Relaxed structures: In2GaN3

In In2GaN3, every In atom was replaced by Al, Sc or As. Each began in the structure of In2GaN3, and the atoms and the lattice relaxed within its symmetry.

Al2GaN3 (Pm), relaxed in PBEsol (VASP):
{"group": "Pm", "cell": {"a": 5.405, "b": 3.126, "c": 7.65, "beta": 90.13}, "sites": [["Al", "1a", 0.0002, 0, 0.0001], ["Al", "1b", 0.1662, 0.5, 0.331], ["Al", "1b", 0.4996, 0.5, 0.0002], ["Al", "1b", 0.8342, 0.5, 0.6688], ["Ga", "1a", 0.3319, 0, 0.6666], ["Ga", "1a", 0.668, 0, 0.3332], ["N", "1a", 0.3264, 0, 0.412], ["N", "1a", 0.6668, 0, 0.0782], ["N", "1a", 0.993, 0, 0.7528], ["N", "1b", 0.1664, 0.5, 0.0824], ["N", "1b", 0.5061, 0.5, 0.753], ["N", "1b", 0.8412, 0.5, 0.4215]]}

Sc2GaN3 (Pm), relaxed in PBEsol (VASP):
{"group": "Pm", "cell": {"a": 5.81, "b": 3.347, "c": 8.196, "beta": 90.08}, "sites": [["Ga", "1a", 0.3339, 0, 0.6667], ["Ga", "1a", 0.6664, 0, 0.3332], ["N", "1a", 0.0078, 0, 0.7411], ["N", "1a", 0.3499, 0, 0.4254], ["N", "1a", 0.6658, 0, 0.0918], ["N", "1b", 0.1652, 0.5, 0.0875], ["N", "1b", 0.488, 0.5, 0.7473], ["N", "1b", 0.8244, 0.5, 0.406], ["Sc", "1a", 0.0002, 0, 0.9995], ["Sc", "1b", 0.1732, 0.5, 0.3393], ["Sc", "1b", 0.4975, 0.5, 0.0032], ["Sc", "1b", 0.8277, 0.5, 0.6589]]}

Sc2GaN3 (Pm), held on the lattice of In2GaN3, relaxed in PBEsol (VASP):
{"group": "Pm", "cell": {"a": 5.926, "b": 3.399, "c": 8.364, "beta": 90.36}, "sites": [["Ga", "1a", 0.3336, 0, 0.334], ["Ga", "1a", 0.6656, 0, 0.6669], ["N", "1a", 0.0071, 0, 0.2579], ["N", "1a", 0.3475, 0, 0.5754], ["N", "1a", 0.6658, 0, 0.9085], ["N", "1b", 0.1661, 0.5, 0.9127], ["N", "1b", 0.4892, 0.5, 0.2526], ["N", "1b", 0.8248, 0.5, 0.5929], ["Sc", "1a", 0.0011, 0, 0.9999], ["Sc", "1b", 0.1727, 0.5, 0.6617], ["Sc", "1b", 0.4979, 0.5, 0.9968], ["Sc", "1b", 0.8287, 0.5, 0.3408]]}
